Crystal record: CsKCAs2 (Cm)

CsKCAs2 was derived from K2CN2 (C2/m) by replacing N by As, then making a 1 + 1 superlattice of K and Cs (001) planes.

Method
The geometry is from HSE06 (our DFT code, 420 eV cutoff) under symmetry constraints. Values from r2SCAN (our DFT code), the machine-learned potential PET-OMAD-S and r2SCAN+D3(BJ) (our DFT code) follow a separate relaxation.

Computing times, on virtual CPUs of a shared AMD EPYC server
Method | k-points | One run
HSE06 (our DFT code) | 5×5×4 | 90 s on 2 CPUs
HSE06 (VASP) | 3×3×3 | not given
r2SCAN (our DFT code) | 5×5×4 | 41 s on 1 CPU
r2SCAN+D3(BJ) (our DFT code) | 5×5×4 | 22 s on 1 CPU
rMGGAC (VASP) | 5×5×4 | not given
DD-r2SCANH (VASP) | 3×3×2 | not given
PET-OMAD-S | n/a | under 1 s on 1 CPU
One run is the wall time to compute the 5-atom cell from scratch, at fixed geometry with those k-points, plus any analysis of its bands, orbitals and charges, which differs between methods. One run of DD-r2SCANH (VASP) leaves out the run for its permittivity. Semilocal runs correct the energies, forces and stresses of HSE06 (VASP) for a coarse k-mesh, and a single run's time leaves them out.

A machine-learned potential finds that this structure, once disturbed, distorts and gains at least 20 meV per atom. The formation energy's elemental references include diamond-cubic C.

Structure
The crystal is monoclinic (Cm). Its primitive cell in POSCAR format:
CsKCAs2
1.0
5.2725 -0.0539 0.0997
-0.1949 5.2692 -0.0997
-1.5857 1.5438 6.7357
C As Cs K
1 2 1 1
Direct
0.9883 0.0117 0.9966
0.1697 0.8303 0.2164
0.8074 0.1926 0.7784
0.3052 0.6948 0.7535
0.7294 0.2706 0.2551

Properties
Property | HSE06 | r2SCAN | PET-OMAD-S | r2SCAN+D3(BJ)
Band gap (eV) | 1.98 | 1.62 | n/a | 1.60
Formation energy (eV/atom) | −0.007 | −0.133 | 0.076 | −0.110
Volume per atom (Å³) | 37.73 | 36.85 | 35.33 | 35.63
Long-wavelength refractive index | n/a | n/a | n/a | 2.01

In HSE06 the gap is indirect. The hybrid DD-r2SCANH in the program VASP disagrees on the band gap, giving 2.87 eV. The cohesive energies that follow leave out zero-point motion and spin-orbit coupling. Auxiliary-field quantum Monte Carlo (AFQMC, in our DFT code with VASP) gives a cohesive energy of 3.06 ± 0.05 eV/atom at the HSE06 geometry, while PBEsol gives 3.28, r2SCAN gives 3.08, Hartree-Fock gives 1.48 and the RPA on Hartree-Fock's orbitals gives 2.69.

Stability
At 0 K, PBEsol in our DFT code finds a vibration that is very soft or unstable.